Relaxed structures: HfSnS2Se2

Biaxial strain was applied to HfSnS2Se2 in the (0001) plane. Positive strain is tensile. The atoms and the rest of the lattice relaxed, so that the only stress is the imposed one.

HfSnS2Se2 (P3m1), relaxed in PBE+D3(BJ) (our DFT code):
{"group": "P3m1", "cell": {"a": 3.706, "c": 11.893}, "sites": [["Hf", "1a", 0, 0, 0.0114], ["S", "1b", "1/3", "2/3", 0.1274], ["S", "1c", "2/3", "1/3", 0.3671], ["Se", "1b", "1/3", "2/3", 0.6279], ["Se", "1c", "2/3", "1/3", 0.8751], ["Sn", "1a", 0, 0, 0.491]]}

HfSnS2Se2 (P3m1), relaxed in r2SCAN+rVV10 (VASP):
{"group": "P3m1", "cell": {"a": 3.713, "c": 12.159}, "sites": [["Hf", "1a", 0, 0, 0.0115], ["S", "1b", "1/3", "2/3", 0.124], ["S", "1c", "2/3", "1/3", 0.371], ["Se", "1b", "1/3", "2/3", 0.6226], ["Se", "1c", "2/3", "1/3", 0.8803], ["Sn", "1a", 0, 0, 0.4907]]}

HfSnS2Se2 (P3m1), -3% biaxial strain in the (0001) plane, relaxed in PBE+D3(BJ) (our DFT code):
{"group": "P3m1", "cell": {"a": 3.595, "c": 12.084}, "sites": [["Hf", "1a", 0, 0, 0.0112], ["S", "1b", "1/3", "2/3", 0.1299], ["S", "1c", "2/3", "1/3", 0.3659], ["Se", "1b", "1/3", "2/3", 0.6287], ["Se", "1c", "2/3", "1/3", 0.8735], ["Sn", "1a", 0, 0, 0.4908]]}

HfSnS2Se2 (P3m1), -3% biaxial strain in the (0001) plane, relaxed in r2SCAN+rVV10 (VASP):
{"group": "P3m1", "cell": {"a": 3.601, "c": 12.37}, "sites": [["Hf", "1a", 0, 0, 0.0113], ["S", "1b", "1/3", "2/3", 0.1261], ["S", "1c", "2/3", "1/3", 0.37], ["Se", "1b", "1/3", "2/3", 0.6234], ["Se", "1c", "2/3", "1/3", 0.8787], ["Sn", "1a", 0, 0, 0.4906]]}

HfSnS2Se2 (P3m1), -1.5% biaxial strain in the (0001) plane, relaxed in PBE+D3(BJ) (our DFT code):
{"group": "P3m1", "cell": {"a": 3.651, "c": 11.991}, "sites": [["Hf", "1a", 0, 0, 0.0113], ["S", "1b", "1/3", "2/3", 0.1286], ["S", "1c", "2/3", "1/3", 0.3666], ["Se", "1b", "1/3", "2/3", 0.6283], ["Se", "1c", "2/3", "1/3", 0.8743], ["Sn", "1a", 0, 0, 0.491]]}

HfSnS2Se2 (P3m1), -1.5% biaxial strain in the (0001) plane, relaxed in r2SCAN+rVV10 (VASP):
{"group": "P3m1", "cell": {"a": 3.657, "c": 12.269}, "sites": [["Hf", "1a", 0, 0, 0.0114], ["S", "1b", "1/3", "2/3", 0.1251], ["S", "1c", "2/3", "1/3", 0.3705], ["Se", "1b", "1/3", "2/3", 0.6229], ["Se", "1c", "2/3", "1/3", 0.8795], ["Sn", "1a", 0, 0, 0.4906]]}

HfSnS2Se2 (P3m1), +1.5% biaxial strain in the (0001) plane, relaxed in PBE+D3(BJ) (our DFT code):
{"group": "P3m1", "cell": {"a": 3.762, "c": 11.785}, "sites": [["Hf", "1a", 0, 0, 0.0116], ["S", "1b", "1/3", "2/3", 0.1262], ["S", "1c", "2/3", "1/3", 0.3676], ["Se", "1b", "1/3", "2/3", 0.6276], ["Se", "1c", "2/3", "1/3", 0.8759], ["Sn", "1a", 0, 0, 0.4911]]}

HfSnS2Se2 (P3m1), +1.5% biaxial strain in the (0001) plane, relaxed in r2SCAN+rVV10 (VASP):
{"group": "P3m1", "cell": {"a": 3.768, "c": 12.046}, "sites": [["Hf", "1a", 0, 0, 0.0117], ["S", "1b", "1/3", "2/3", 0.1229], ["S", "1c", "2/3", "1/3", 0.3714], ["Se", "1b", "1/3", "2/3", 0.6223], ["Se", "1c", "2/3", "1/3", 0.881], ["Sn", "1a", 0, 0, 0.4907]]}

HfSnS2Se2 (P3m1), +3% biaxial strain in the (0001) plane, relaxed in PBE+D3(BJ) (our DFT code):
{"group": "P3m1", "cell": {"a": 3.817, "c": 11.669}, "sites": [["Hf", "1a", 0, 0, 0.0118], ["S", "1b", "1/3", "2/3", 0.1249], ["S", "1c", "2/3", "1/3", 0.3681], ["Se", "1b", "1/3", "2/3", 0.6273], ["Se", "1c", "2/3", "1/3", 0.8767], ["Sn", "1a", 0, 0, 0.4912]]}

HfSnS2Se2 (P3m1), +3% biaxial strain in the (0001) plane, relaxed in r2SCAN+rVV10 (VASP):
{"group": "P3m1", "cell": {"a": 3.824, "c": 11.921}, "sites": [["Hf", "1a", 0, 0, 0.0119], ["S", "1b", "1/3", "2/3", 0.1218], ["S", "1c", "2/3", "1/3", 0.3718], ["Se", "1b", "1/3", "2/3", 0.622], ["Se", "1c", "2/3", "1/3", 0.8818], ["Sn", "1a", 0, 0, 0.4907]]}

HfSnS2Se2 (P3m1), +3% biaxial strain in the (0001) plane, other dimensions held, relaxed in PBE+D3(BJ) (our DFT code):
{"group": "P3m1", "cell": {"a": 3.817, "c": 11.893}, "sites": [["Hf", "1a", 0, 0, 0.0114], ["S", "1b", "1/3", "2/3", 0.1227], ["S", "1c", "2/3", "1/3", 0.3703], ["Se", "1b", "1/3", "2/3", 0.6254], ["Se", "1c", "2/3", "1/3", 0.8786], ["Sn", "1a", 0, 0, 0.4915]]}

HfSnS2Se2 (P3m1), +3% biaxial strain in the (0001) plane, other dimensions held, relaxed in r2SCAN+rVV10 (VASP):
{"group": "P3m1", "cell": {"a": 3.824, "c": 12.16}, "sites": [["Hf", "1a", 0, 0, 0.0117], ["S", "1b", "1/3", "2/3", 0.1198], ["S", "1c", "2/3", "1/3", 0.3739], ["Se", "1b", "1/3", "2/3", 0.6198], ["Se", "1c", "2/3", "1/3", 0.884], ["Sn", "1a", 0, 0, 0.4908]]}
